Relaxed structures: BaWO4

In BaWO4, one O atom in 16 (site 2 of 3) was replaced by N, S or Se. All runs used one cell of 24 atoms, in which the atoms and the lattice relaxed.

BaWO4 (P21/m), relaxed in r2SCAN (VASP):
{"group": "P2_1/m", "cell": {"a": 4.266, "b": 5.743, "c": 7.553, "beta": 105.23}, "sites": [["Ba", "2e", 0.3219, 0.75, 0.6925], ["O", "2a", 0, 0, 0], ["O", "2e", 0.4225, 0.25, 0.8332], ["O", "4f", 0.1884, 0.5246, 0.3576], ["W", "2e", 0.1642, 0.75, 0.1839]]}

N substituting for O (site 2 of 3) in BaWO4 (P21/m), 1 in 16, spin-polarized, relaxed in r2SCAN (VASP):
24
Lattice="-4.2191 5.778 -0.0013 -4.2191 -5.778 -0.0013 2.2143 0 7.3122" pbc="T T T"
O -4.227 -0.028 0.004
O -4.227 2.917 0.004
O -2.155 1.444 1.193
W -3.912 -4.333 1.329
N -6.256 1.444 1.276
W -3.972 1.444 1.366
Ba -6.217 -1.463 2.225
Ba -1.998 -1.426 2.227
O -4.143 -3.04 2.615
O -4.151 0.143 2.635
O 0.077 0.151 2.616
O -4.151 2.746 2.635
O -2.073 -2.733 4.692
O -6.292 -0.156 4.69
O -2.085 -0.139 4.697
O -2.085 3.028 4.697
Ba -4.251 1.444 5.048
Ba -0.011 1.444 5.081
W -2.31 -1.435 5.958
W -2.31 4.324 5.958
O -4.111 -1.464 6.088
O 0.108 -1.425 6.089
O -1.968 -2.906 7.294
O -6.187 0.017 7.293

N substituting for O (site 2 of 3) in BaWO4 (P21/m), 1 in 16, spin-polarized, relaxed in PBEsol (VASP):
24
Lattice="-4.1265 5.7767 0.0006 -4.1265 -5.7767 0.0006 2.1622 0 7.3007" pbc="T T T"
O -4.142 -0.024 0.01
O -4.142 2.912 0.01
O -2.069 1.444 1.189
W -3.839 -4.333 1.329
N -6.105 1.444 1.273
W -3.902 1.444 1.365
Ba -6.087 -1.448 2.249
Ba -1.96 -1.44 2.248
O -4.058 -3.033 2.623
O -4.057 0.142 2.646
O 0.068 0.144 2.623
O -4.057 2.747 2.646
O -2.028 -2.736 4.674
O -6.154 -0.153 4.675
O -2.039 -0.14 4.683
O -2.039 3.028 4.683
Ba -4.148 1.444 5.03
Ba -0.007 1.444 5.033
W -2.24 -1.439 5.954
W -2.24 4.327 5.954
O -4.056 -1.466 6.081
O 0.07 -1.422 6.08
O -1.929 -2.899 7.284
O -6.055 0.01 7.284

S substituting for O (site 2 of 3) in BaWO4 (P21/m), 1 in 16, relaxed in r2SCAN (VASP):
24
Lattice="-4.4956 5.6394 -0.0112 -4.4956 -5.6394 -0.0112 2.377 0 7.4003" pbc="T T T"
O -4.824 -2.77 0.056
O -0.328 -0.049 0.067
S -6.718 1.41 0.808
W -4.411 -4.23 1.349
W -4 1.41 1.319
O -2.193 1.41 1.441
Ba -6.613 -1.399 2.396
Ba -2.117 -1.421 2.407
O -4.385 0.111 2.547
O -4.385 2.709 2.547
O -4.435 -2.944 2.646
O 0.061 0.124 2.657
O -2.23 -2.685 4.836
O -6.726 -0.134 4.825
O -2.188 -0.091 4.765
O -2.188 2.91 4.765
Ba -4.532 1.41 4.924
Ba -0.024 1.41 5.149
O 0.217 -1.628 6.127
W -2.506 -1.352 6.062
O -4.279 -1.191 6.116
W -2.506 4.172 6.062
O -1.781 -0.013 7.337
O -1.781 2.833 7.337

S substituting for O (site 2 of 3) in BaWO4 (P21/m), 1 in 16, relaxed in PBEsol (VASP):
24
Lattice="-4.4027 5.6282 -0.0116 -4.4027 -5.6282 -0.0116 2.3287 0 7.3711" pbc="T T T"
O -4.714 -2.759 0.052
O -0.311 -0.055 0.064
S -6.552 1.407 0.788
W -3.941 1.407 1.312
W -4.346 -4.221 1.355
O -2.119 1.407 1.435
Ba -6.487 -1.386 2.402
Ba -2.084 -1.428 2.414
O -4.303 0.106 2.553
O -4.303 2.708 2.553
O -4.338 -2.931 2.653
O 0.065 0.116 2.665
O -2.135 -0.09 4.729
O -2.135 2.904 4.729
O -2.19 -2.688 4.798
O -6.592 -0.126 4.787
Ba -4.426 1.407 4.901
Ba -0.024 1.407 5.11
W -2.442 -1.354 6.035
W -2.442 4.168 6.035
O 0.182 -1.638 6.107
O -4.221 -1.176 6.096
O -1.731 -0.013 7.306
O -1.731 2.827 7.306

Se substituting for O (site 2 of 3) in BaWO4 (P21/m), 1 in 16, relaxed in r2SCAN (VASP):
24
Lattice="-4.5464 5.6145 0.0031 -4.5464 -5.6145 0.0031 2.378 0 7.453" pbc="T T T"
O -4.932 -2.74 0.095
O -0.385 -0.067 0.091
Se -6.795 1.404 0.755
W -4.03 1.404 1.323
W -4.554 -4.211 1.395
O -2.214 1.404 1.477
Ba -6.704 -1.385 2.491
Ba -2.157 -1.422 2.488
O -4.425 0.104 2.549
O -4.425 2.703 2.549
O -4.516 -2.927 2.693
O 0.03 0.12 2.689
O -2.224 -0.088 4.826
O -2.224 2.895 4.826
O -2.257 -2.688 4.918
O -6.803 -0.119 4.921
Ba -4.578 1.404 4.909
Ba -0.046 1.404 5.204
O 0.219 -1.623 6.133
W -2.557 -1.347 6.128
O -4.327 -1.184 6.136
W -2.557 4.155 6.128
O -1.785 -0.016 7.392
O -1.785 2.824 7.392

Se substituting for O (site 2 of 3) in BaWO4 (P21/m), 1 in 16, relaxed in PBEsol (VASP):
24
Lattice="-4.4669 5.5952 -0.0015 -4.4669 -5.5952 -0.0015 2.3441 0 7.425" pbc="T T T"
O -4.829 -2.726 0.086
O -0.362 -0.072 0.087
Se -6.652 1.399 0.723
W -3.982 1.399 1.313
W -4.493 -4.196 1.398
O -2.15 1.399 1.469
Ba -6.594 -1.37 2.49
Ba -2.127 -1.428 2.491
O -4.356 0.097 2.55
O -4.356 2.7 2.55
O -4.426 -2.908 2.695
O 0.041 0.11 2.697
O -2.175 -0.085 4.787
O -2.175 2.883 4.787
O -2.221 -2.687 4.876
O -6.688 -0.11 4.874
Ba -4.484 1.399 4.881
Ba -0.042 1.399 5.163
O 0.195 -1.632 6.12
W -2.498 -1.347 6.098
O -4.272 -1.166 6.118
W -2.498 4.145 6.098
O -1.733 -0.016 7.356
O -1.733 2.813 7.356
